Crystal record: Ir2RhCo4Ni (P4/mmm)

The starting structure is a calculated one from the Alexandria database (agm004861781).

How was it computed?
The geometry is from PBEsol (VASP, 500 eV cutoff) under symmetry constraints. Single-point runs followed with the hybrid HSE06 (our DFT code).

Computing times, on virtual CPUs of a shared AMD EPYC server
Method | k-points | One run
PBEsol (VASP) | 10×10×5 | not given
r2SCAN+SOC (VASP) | 10×10×5 | not given
HLE17 (VASP) | 10×10×5 | not given
r2SCAN (our DFT code) | 10×10×5 | 82 s on 1 CPU
HSE06 (our DFT code) | 8×8×4 | 1.9 min on 8 CPUs
PBEsol+DMFT (w2dynamics) | 12×12×6 | not given
One run is the wall time to compute the 8-atom cell from scratch, at fixed geometry with those k-points, plus any analysis of its bands, orbitals and charges, which differs between methods. DMFT's k-points and times are for primitive cells, which can have fewer atoms, and one run covers its bands and all the iterations of its loop.

The anisotropy is the energy with the spins across an axis, as a mean over such directions, less that with them along it. Here that axis is the crystal's main axis of symmetry. It is the spin-orbit part alone, with no dipolar or shape energy, for a perfectly ordered crystal at 0 K, from the magnetic force theorem on a finer k-mesh than the one listed (in the first method, 18×18×9). In tests on 17 metals, PBEsol gave the measured sign for 16, but came within a factor of two for only 10. HSE06 tends to make a metal's bands too wide and its moments too large, so a GGA is often nearer to measurement. The spins were started parallel, and another order may lie lower.

What does the calculation predict?
Method | Formation energy (eV/atom) | Spin moment per atom (μB) | Volume per atom (Å³) | Magnetocrystalline anisotropy (positive for an easy axis), in meV/atom
PBEsol | 0.058 | 0.58 | 11.64 | −0.474
HSE06 | n/a | 1.50 | n/a | n/a

It has no band gap in PBEsol, and the states at the Fermi level are mainly Co d and Ir d. It has none in HSE06 either. In our DFT code, PBEsol gives a magnetocrystalline anisotropy (positive for an easy axis) of −0.428 meV/atom. With levels on about a quarter more k-points along each axis than its usual fine mesh, PBEsol gives a magnetocrystalline anisotropy (positive for an easy axis) of −0.436 meV/atom. Dynamical mean-field theory (PBEsol+DMFT in w2dynamics; U = 7.3 eV and J = 0.88 eV on Co d; U = 8.5 eV and J = 0.93 eV on Ni d; U = 4.5 eV and J = 0.67 eV on Rh d) describes the paramagnet at 600 K. Such results depend on U and J. The paramagnet is a Fermi liquid. It has a mass enhancement of 1.6 and no large unscreened d moment.

What is known of its stability?
At 0 K, PBEsol in our DFT code finds no imaginary vibration at the zone centre. In PBEsol it is unstable against its elements.

Where are the atoms?
The crystal is tetragonal (P4/mmm). Its primitive cell in fractional coordinates:
a, b, c = 3.639, 3.639, 7.034 Å; α, β, γ = 90°, 90°, 90°
Co 0 0.5 0.2466
Co 0 0.5 0.7534
Co 0.5 0 0.2466
Co 0.5 0 0.7534
Ni 0 0 0
Rh 0.5 0.5 0.5
Ir 0 0 0.5
Ir 0.5 0.5 0